Relaxed structures: Mg3STe2

Biaxial strain was applied to Mg3STe2 in the (10-10) plane. Positive strain is tensile. Indices refer to the conventional cell of the ordered crystal (P-3m1). On the cubic axes of the simpler crystal in which S and Te aren't told apart, (10-10) is of the type {211}. The atoms and the rest of the lattice relaxed, so that the only stress is the imposed one.

Mg3STe2 (P-3m1), relaxed in HSE06 (our DFT code):
{"group": "P-3m1", "cell": {"a": 4.025, "c": 9.874}, "sites": [["Mg", "1a", 0, 0, 0], ["Mg", "2d", "1/3", "2/3", 0.3555], ["S", "1b", 0, 0, 0.5], ["Te", "2d", "1/3", "2/3", 0.8227]]}

Mg3STe2 (P-3m1), relaxed in LDA+SOC (VASP):
{"group": "P-3m1", "cell": {"a": 3.979, "c": 9.751}, "sites": [["Mg", "1a", 0, 0, 0], ["Mg", "2d", "1/3", "2/3", 0.3564], ["S", "1b", 0, 0, 0.5], ["Te", "2d", "1/3", "2/3", 0.8223]]}

Mg3STe2 (P-3m1), -1% biaxial strain in the (10-10) plane, relaxed in HSE06 (our DFT code):
{"group": "C2/m", "cell": {"a": 7.02, "b": 3.985, "c": 9.776, "beta": 90.09}, "sites": [["Mg", "2a", 0, 0, 0], ["Mg", "4i", 0.1638, 0.5, 0.6443], ["S", "2c", 0, 0, 0.5], ["Te", "4i", 0.1681, 0.5, 0.1774]]}

Mg3STe2 (P-3m1), -1% biaxial strain in the (10-10) plane, relaxed in PBEsol (our DFT code):
{"group": "C2/m", "cell": {"a": 6.997, "b": 3.972, "c": 9.735, "beta": 90.02}, "sites": [["Mg", "2a", 0, 0, 0], ["Mg", "4i", 0.1642, 0.5, 0.6439], ["S", "2c", 0, 0, 0.5], ["Te", "4i", 0.168, 0.5, 0.1775]]}

Mg3STe2 (P-3m1), -1% biaxial strain in the (10-10) plane, relaxed in r2SCAN (our DFT code):
{"group": "C2/m", "cell": {"a": 7.04, "b": 3.997, "c": 9.801, "beta": 90.12}, "sites": [["Mg", "2a", 0, 0, 0], ["Mg", "4i", 0.1637, 0.5, 0.6447], ["S", "2c", 0, 0, 0.5], ["Te", "4i", 0.1681, 0.5, 0.1773]]}

Mg3STe2 (P-3m1), -1% biaxial strain in the (10-10) plane, relaxed in LDA+SOC (VASP):
{"group": "C2/m", "cell": {"a": 6.939, "b": 3.939, "c": 9.654, "beta": 90.01}, "sites": [["Mg", "2a", 0, 0, 0], ["Mg", "4i", 0.1643, 0.5, 0.6435], ["S", "2c", 0, 0, 0.5], ["Te", "4i", 0.1679, 0.5, 0.1778]]}

Mg3STe2 (P-3m1), +1% biaxial strain in the (10-10) plane, relaxed in HSE06 (our DFT code):
{"group": "C2/m", "cell": {"a": 6.927, "b": 4.066, "c": 9.973, "beta": 90.11}, "sites": [["Mg", "2a", 0, 0, 0], ["Mg", "4i", 0.1695, 0.5, 0.3552], ["S", "2c", 0, 0, 0.5], ["Te", "4i", 0.1652, 0.5, 0.8228]]}

Mg3STe2 (P-3m1), +1% biaxial strain in the (10-10) plane, relaxed in PBEsol (our DFT code):
{"group": "C2/m", "cell": {"a": 6.905, "b": 4.052, "c": 9.932, "beta": 90.03}, "sites": [["Mg", "2a", 0, 0, 0], ["Mg", "4i", 0.1691, 0.5, 0.3557], ["S", "2c", 0, 0, 0.5], ["Te", "4i", 0.1654, 0.5, 0.8226]]}

Mg3STe2 (P-3m1), +1% biaxial strain in the (10-10) plane, relaxed in r2SCAN (our DFT code):
{"group": "C2/m", "cell": {"a": 6.95, "b": 4.078, "c": 9.999, "beta": 90.14}, "sites": [["Mg", "2a", 0, 0, 0], ["Mg", "4i", 0.1696, 0.5, 0.3549], ["S", "2c", 0, 0, 0.5], ["Te", "4i", 0.1653, 0.5, 0.8228]]}

Mg3STe2 (P-3m1), +1% biaxial strain in the (10-10) plane, relaxed in LDA+SOC (VASP):
{"group": "C2/m", "cell": {"a": 6.844, "b": 4.018, "c": 9.849, "beta": 90.03}, "sites": [["Mg", "2a", 0, 0, 0], ["Mg", "4i", 0.169, 0.5, 0.3563], ["S", "2c", 0, 0, 0.5], ["Te", "4i", 0.1655, 0.5, 0.8224]]}

Mg3STe2 (P-3m1), +2% biaxial strain in the (10-10) plane, relaxed in HSE06 (our DFT code):
{"group": "C2/m", "cell": {"a": 6.886, "b": 4.106, "c": 10.072, "beta": 90.26}, "sites": [["Mg", "2a", 0, 0, 0], ["Mg", "4i", 0.1724, 0.5, 0.355], ["S", "2c", 0, 0, 0.5], ["Te", "4i", 0.1638, 0.5, 0.8229]]}

Mg3STe2 (P-3m1), +2% biaxial strain in the (10-10) plane, relaxed in PBEsol (our DFT code):
{"group": "C2/m", "cell": {"a": 6.863, "b": 4.093, "c": 10.03, "beta": 90.09}, "sites": [["Mg", "2a", 0, 0, 0], ["Mg", "4i", 0.1714, 0.5, 0.3554], ["S", "2c", 0, 0, 0.5], ["Te", "4i", 0.1641, 0.5, 0.8227]]}

Mg3STe2 (P-3m1), +2% biaxial strain in the (10-10) plane, relaxed in r2SCAN (our DFT code):
{"group": "C2/m", "cell": {"a": 6.91, "b": 4.118, "c": 10.098, "beta": 90.31}, "sites": [["Mg", "2a", 0, 0, 0], ["Mg", "4i", 0.1725, 0.5, 0.3546], ["S", "2c", 0, 0, 0.5], ["Te", "4i", 0.1639, 0.5, 0.8229]]}

Mg3STe2 (P-3m1), +2% biaxial strain in the (10-10) plane, relaxed in LDA+SOC (VASP):
{"group": "C2/m", "cell": {"a": 6.798, "b": 4.058, "c": 9.946, "beta": 90.03}, "sites": [["Mg", "2a", 0, 0, 0], ["Mg", "4i", 0.1714, 0.5, 0.3562], ["S", "2c", 0, 0, 0.5], ["Te", "4i", 0.1642, 0.5, 0.8224]]}

Mg3STe2 (P-3m1), +2% biaxial strain in the (10-10) plane, other dimensions held, relaxed in HSE06 (our DFT code):
{"group": "C2/m", "cell": {"a": 6.972, "b": 4.106, "c": 10.072, "beta": 90.0}, "sites": [["Mg", "2a", 0, 0, 0], ["Mg", "4i", 0.1703, 0.5, 0.3549], ["S", "2c", 0, 0, 0.5], ["Te", "4i", 0.1649, 0.5, 0.8229]]}

Mg3STe2 (P-3m1), +2% biaxial strain in the (10-10) plane, other dimensions held, relaxed in PBEsol (our DFT code):
{"group": "C2/m", "cell": {"a": 6.949, "b": 4.093, "c": 10.03, "beta": 90.0}, "sites": [["Mg", "2a", 0, 0, 0], ["Mg", "4i", 0.1698, 0.5, 0.3553], ["S", "2c", 0, 0, 0.5], ["Te", "4i", 0.165, 0.5, 0.8227]]}

Mg3STe2 (P-3m1), +2% biaxial strain in the (10-10) plane, other dimensions held, relaxed in r2SCAN (our DFT code):
{"group": "C2/m", "cell": {"a": 6.993, "b": 4.118, "c": 10.098, "beta": 90.0}, "sites": [["Mg", "2a", 0, 0, 0], ["Mg", "4i", 0.1704, 0.5, 0.3545], ["S", "2c", 0, 0, 0.5], ["Te", "4i", 0.1649, 0.5, 0.8229]]}

Mg3STe2 (P-3m1), +2% biaxial strain in the (10-10) plane, other dimensions held, relaxed in LDA+SOC (VASP):
{"group": "C2/m", "cell": {"a": 6.891, "b": 4.058, "c": 9.946, "beta": 90.0}, "sites": [["Mg", "2a", 0, 0, 0], ["Mg", "4i", 0.1697, 0.5, 0.356], ["S", "2c", 0, 0, 0.5], ["Te", "4i", 0.1651, 0.5, 0.8224]]}
